Relaxed structures: In5GaSe4S2

Sheets with different numbers of layers were taken from layered In5GaSe4S2, stacked as in the bulk. Each sheet stands free in vacuum, and its atoms and in-plane lattice relaxed.

In5GaSe4S2 (Cm), relaxed in r2SCAN+D3(BJ) (VASP):
{"group": "Cm", "cell": {"a": 16.79, "b": 3.915, "c": 12.293, "beta": 124.66}, "sites": [["Ga", "2a", 0.4994, 0.5, 0.0018], ["In", "2a", 0.1391, 0, 0.965], ["In", "2a", 0.1658, 0.5, 0.3336], ["In", "2a", 0.3152, 0.5, 0.2981], ["In", "2a", 0.3326, 0, 0.6655], ["In", "2a", 0.4799, 0, 0.6262], ["S", "2a", 0.1588, 0, 0.4594], ["S", "2a", 0.4983, 0, 0.115], ["Se", "2a", 0.1052, 0, 0.7276], ["Se", "2a", 0.2657, 0.5, 0.0547], ["Se", "2a", 0.3296, 0.5, 0.8076], ["Se", "2a", 0.4412, 0, 0.3877]]}

In5GaSe4S2 (Cm), relaxed in rev-vdW-DF2 (Quantum ESPRESSO):
{"group": "Cm", "cell": {"a": 16.706, "b": 3.946, "c": 12.316, "beta": 124.2}, "sites": [["Ga", "2a", 0.4986, 0.5, 0.0021], ["In", "2a", 0.1403, 0, 0.9652], ["In", "2a", 0.1649, 0.5, 0.3336], ["In", "2a", 0.316, 0.5, 0.2981], ["In", "2a", 0.3318, 0, 0.6653], ["In", "2a", 0.4808, 0, 0.626], ["S", "2a", 0.1567, 0, 0.4598], ["S", "2a", 0.4959, 0, 0.1159], ["Se", "2a", 0.1074, 0, 0.7273], ["Se", "2a", 0.2681, 0.5, 0.0545], ["Se", "2a", 0.3272, 0.5, 0.8076], ["Se", "2a", 0.4432, 0, 0.387]]}

A sheet of In5GaSe4S2 (Cm), 1 layer, relaxed in r2SCAN+D3(BJ) (VASP):
12
Lattice="10.3671 -0.0035 0 -0.7367 3.8417 0 0 0 18.4095" pbc="T T F"
Se 2.09 0.401 6.499
S 5.205 2.99 6.586
S 8.976 1.721 6.785
In 2.971 2.561 7.748
Ga 9.62 3.836 7.731
In 6.66 1.277 7.77
In 0.005 0.001 10.362
In 2.983 2.564 10.531
In 6.642 1.274 10.55
Se 8.929 1.712 11.732
Se 2.179 0.418 11.79
Se 5.181 2.985 11.895

A sheet of In5GaSe4S2 (Cm), 1 layer, relaxed in rev-vdW-DF2 (Quantum ESPRESSO):
12
Lattice="10.428 -0.0047 0 -0.7415 3.8666 0 0 0 18.4095" pbc="T T F"
Se 2.107 0.404 6.468
S 5.235 3.008 6.565
S 9.027 1.731 6.76
In 2.988 2.577 7.741
Ga 9.681 3.861 7.726
In 6.7 1.285 7.763
In 0.005 0.001 10.371
In 2.997 2.579 10.536
In 6.679 1.281 10.555
Se 2.191 0.42 11.817
Se 8.98 1.722 11.759
Se 5.209 3.003 11.918

A sheet of In5GaSe4S2 (Cm), 2 layers, relaxed in r2SCAN+D3(BJ) (VASP):
24
Lattice="10.3755 -0.0028 0 -0.737 3.8434 0 0 0 26.677" pbc="T T F"
Se 2.085 0.4 6.467
S 5.204 2.99 6.543
S 8.98 1.722 6.752
In 6.659 1.277 7.725
In 2.972 2.562 7.71
Ga 9.623 3.838 7.699
In 9.633 3.84 10.331
In 6.64 1.273 10.504
In 2.987 2.565 10.491
Se 2.179 0.418 11.742
Se 8.92 1.71 11.694
Se 5.186 2.987 11.849
Se 0.6 2.107 14.827
S 4.445 0.852 14.897
S 7.493 3.429 15.081
Ga 8.869 1.701 16.038
In 2.218 0.425 16.068
In 5.177 2.985 16.063
In 8.878 1.702 18.669
In 2.224 0.426 18.847
In 5.15 2.98 18.845
Se 7.433 3.418 20.036
Se 0.677 2.122 20.098
Se 4.43 0.85 20.194

A sheet of In5GaSe4S2 (Cm), 2 layers, relaxed in rev-vdW-DF2 (Quantum ESPRESSO):
24
Lattice="10.4447 -0.0041 0 -0.7424 3.8717 0 0 0 26.677" pbc="T T F"
Se 2.106 0.404 6.457
S 5.242 3.012 6.537
S 9.042 1.734 6.746
In 6.708 1.286 7.732
In 2.996 2.581 7.717
Ga 9.693 3.866 7.714
In 9.697 3.867 10.361
In 6.683 1.281 10.524
In 3.009 2.584 10.512
Se 8.977 1.721 11.741
Se 2.197 0.421 11.786
Se 5.222 3.008 11.891
Se 0.608 2.124 14.78
S 4.472 0.857 14.857
S 7.536 3.452 15.029
In 2.231 0.428 16.049
Ga 8.926 1.712 16.011
In 5.209 3.006 16.04
In 8.933 1.713 18.658
In 2.234 0.428 18.84
In 5.181 3 18.835
Se 7.48 3.441 20.044
Se 0.675 2.137 20.108
Se 4.458 0.855 20.203
